Relaxed structures: Al3C

In Al3C, one Al atom in 21 (12-fold site) was replaced by Si, Ga or Ge. All runs used one cell of 28 atoms, in which the atoms and the lattice relaxed.

Al3C (R-3m), relaxed in r2SCAN:
{"group": "R-3m", "cell": {"a": 3.052, "c": 19.838}, "sites": [["Al", "3a", 0, 0, 0], ["Al", "6c", 0, 0, 0.2192], ["C", "3b", 0, 0, 0.5]]}

Si substituting for Al (12-fold site) in Al3C (R-3m), 1 in 21, relaxed in r2SCAN:
{"group": "R-3", "cell": {"a": 8.066, "c": 19.737}, "sites": [["Al", "6c", 0, 0, 0.2182], ["Al", "18f", 0.0478, 0.8083, 0.6669], ["Al", "18f", 0.0487, 0.8087, 0.8868], ["Al", "18f", 0.049, 0.8099, 0.4475], ["C", "3b", 0, 0, 0.5], ["C", "18f", 0.048, 0.8104, 0.1652], ["Si", "3a", 0, 0, 0]]}

Si substituting for Al (12-fold site) in Al3C (R-3m), 1 in 21, relaxed in PBEsol:
{"group": "R-3", "cell": {"a": 8.082, "c": 19.687}, "sites": [["Al", "6c", 0, 0, 0.2188], ["Al", "18f", 0.0485, 0.2393, 0.887], ["Al", "18f", 0.0486, 0.2404, 0.6669], ["Al", "18f", 0.049, 0.2391, 0.4472], ["C", "3b", 0, 0, 0.5], ["C", "18f", 0.0479, 0.2376, 0.1654], ["Si", "3a", 0, 0, 0]]}

Ga substituting for Al (12-fold site) in Al3C (R-3m), 1 in 21, relaxed in r2SCAN:
{"group": "R-3", "cell": {"a": 8.08, "c": 19.796}, "sites": [["Al", "6c", 0, 0, 0.2183], ["Al", "18f", 0.0454, 0.81, 0.6667], ["Al", "18f", 0.0482, 0.8084, 0.8863], ["Al", "18f", 0.0484, 0.8098, 0.4476], ["C", "3b", 0, 0, 0.5], ["C", "18f", 0.0477, 0.8099, 0.1657], ["Ga", "3a", 0, 0, 0]]}

Ga substituting for Al (12-fold site) in Al3C (R-3m), 1 in 21, relaxed in PBEsol:
{"group": "R-3", "cell": {"a": 8.097, "c": 19.735}, "sites": [["Al", "6c", 0, 0, 0.2188], ["Al", "18f", 0.0462, 0.8098, 0.6667], ["Al", "18f", 0.0481, 0.8087, 0.8866], ["Al", "18f", 0.0484, 0.8098, 0.4472], ["C", "3b", 0, 0, 0.5], ["C", "18f", 0.0477, 0.8099, 0.1658], ["Ga", "3a", 0, 0, 0]]}

Ge substituting for Al (12-fold site) in Al3C (R-3m), 1 in 21, relaxed in r2SCAN:
{"group": "R-3", "cell": {"a": 8.079, "c": 19.78}, "sites": [["Al", "6c", 0, 0, 0.2175], ["Al", "18f", 0.0447, 0.2354, 0.667], ["Al", "18f", 0.049, 0.242, 0.8866], ["Al", "18f", 0.0492, 0.239, 0.4476], ["C", "3b", 0, 0, 0.5], ["C", "18f", 0.0481, 0.2376, 0.1647], ["Ge", "3a", 0, 0, 0]]}

Ge substituting for Al (12-fold site) in Al3C (R-3m), 1 in 21, relaxed in PBEsol:
{"group": "R-3", "cell": {"a": 8.092, "c": 19.74}, "sites": [["Al", "6c", 0, 0, 0.2181], ["Al", "18f", 0.0452, 0.2363, 0.6669], ["Al", "18f", 0.0489, 0.2414, 0.8868], ["Al", "18f", 0.0492, 0.239, 0.4473], ["C", "3b", 0, 0, 0.5], ["C", "18f", 0.048, 0.2376, 0.1649], ["Ge", "3a", 0, 0, 0]]}
